Relaxed structures: Ta3Nb7

Biaxial strain was applied to Ta3Nb7 in the (010) plane. Positive strain is tensile. Indices refer to the conventional cell of the ordered crystal (C2/m). On the cubic axes of the simpler crystal in which Nb and Ta aren't told apart, (010) is of the type {110}. The atoms and the rest of the lattice relaxed, so that the only stress is the imposed one.

Ta3Nb7 (C2/m), relaxed in PBEsol:
{"group": "C2/m", "cell": {"a": 13.504, "b": 4.638, "c": 5.664, "beta": 98.23}, "sites": [["Nb", "2c", 0, 0, 0.5], ["Nb", "4i", 0.0997, 0.5, 0.7007], ["Nb", "4i", 0.1003, 0.5, 0.2012], ["Nb", "4i", 0.2009, 0, 0.896], ["Ta", "2a", 0, 0, 0], ["Ta", "4i", 0.1993, 0, 0.396]]}

Ta3Nb7 (C2/m), -0.5% biaxial strain in the (010) plane, relaxed in r2SCAN:
{"group": "C2/m", "cell": {"a": 13.564, "b": 4.696, "c": 5.693, "beta": 98.26}, "sites": [["Nb", "2c", 0, 0, 0.5], ["Nb", "4i", 0.0998, 0.5, 0.7008], ["Nb", "4i", 0.1004, 0.5, 0.2015], ["Nb", "4i", 0.2009, 0, 0.8952], ["Ta", "2a", 0, 0, 0], ["Ta", "4i", 0.1992, 0, 0.3955]]}

Ta3Nb7 (C2/m), -0.5% biaxial strain in the (010) plane, relaxed in PBEsol:
{"group": "C2/m", "cell": {"a": 13.438, "b": 4.666, "c": 5.634, "beta": 98.22}, "sites": [["Nb", "2c", 0, 0, 0.5], ["Nb", "4i", 0.0997, 0.5, 0.7009], ["Nb", "4i", 0.1003, 0.5, 0.2013], ["Nb", "4i", 0.2009, 0, 0.8959], ["Ta", "2a", 0, 0, 0], ["Ta", "4i", 0.1994, 0, 0.396]]}

Ta3Nb7 (C2/m), +0.5% biaxial strain in the (010) plane, relaxed in r2SCAN:
{"group": "C2/m", "cell": {"a": 13.7, "b": 4.639, "c": 5.751, "beta": 98.26}, "sites": [["Nb", "2c", 0, 0, 0.5], ["Nb", "4i", 0.1, 0.5, 0.7006], ["Nb", "4i", 0.1004, 0.5, 0.2012], ["Nb", "4i", 0.2008, 0, 0.8952], ["Ta", "2a", 0, 0, 0], ["Ta", "4i", 0.1992, 0, 0.3955]]}

Ta3Nb7 (C2/m), +0.5% biaxial strain in the (010) plane, relaxed in PBEsol:
{"group": "C2/m", "cell": {"a": 13.573, "b": 4.61, "c": 5.691, "beta": 98.22}, "sites": [["Nb", "2c", 0, 0, 0.5], ["Nb", "4i", 0.0998, 0.5, 0.7006], ["Nb", "4i", 0.1003, 0.5, 0.201], ["Nb", "4i", 0.2008, 0, 0.896], ["Ta", "2a", 0, 0, 0], ["Ta", "4i", 0.1993, 0, 0.3961]]}

Ta3Nb7 (C2/m), +1% biaxial strain in the (010) plane, relaxed in r2SCAN:
{"group": "C2/m", "cell": {"a": 13.768, "b": 4.61, "c": 5.779, "beta": 98.26}, "sites": [["Nb", "2c", 0, 0, 0.5], ["Nb", "4i", 0.1001, 0.5, 0.7005], ["Nb", "4i", 0.1003, 0.5, 0.2011], ["Nb", "4i", 0.2007, 0, 0.8952], ["Ta", "2a", 0, 0, 0], ["Ta", "4i", 0.1991, 0, 0.3955]]}

Ta3Nb7 (C2/m), +1% biaxial strain in the (010) plane, relaxed in PBEsol:
{"group": "C2/m", "cell": {"a": 13.64, "b": 4.579, "c": 5.719, "beta": 98.22}, "sites": [["Nb", "2c", 0, 0, 0.5], ["Nb", "4i", 0.0999, 0.5, 0.7005], ["Nb", "4i", 0.1002, 0.5, 0.2009], ["Nb", "4i", 0.2007, 0, 0.8961], ["Ta", "2a", 0, 0, 0], ["Ta", "4i", 0.1992, 0, 0.3961]]}

Ta3Nb7 (C2/m), +1% biaxial strain in the (010) plane, other dimensions held, relaxed in r2SCAN:
{"group": "C2/m", "cell": {"a": 13.768, "b": 4.668, "c": 5.779, "beta": 98.26}, "sites": [["Nb", "2c", 0, 0, 0.5], ["Nb", "4i", 0.1, 0.5, 0.7006], ["Nb", "4i", 0.1004, 0.5, 0.2013], ["Nb", "4i", 0.2008, 0, 0.8951], ["Ta", "2a", 0, 0, 0], ["Ta", "4i", 0.1992, 0, 0.3954]]}

Ta3Nb7 (C2/m), +1% biaxial strain in the (010) plane, other dimensions held, relaxed in PBEsol:
{"group": "C2/m", "cell": {"a": 13.64, "b": 4.638, "c": 5.719, "beta": 98.22}, "sites": [["Nb", "2c", 0, 0, 0.5], ["Nb", "4i", 0.0998, 0.5, 0.7005], ["Nb", "4i", 0.1003, 0.5, 0.2011], ["Nb", "4i", 0.2008, 0, 0.896], ["Ta", "2a", 0, 0, 0], ["Ta", "4i", 0.1993, 0, 0.3961]]}
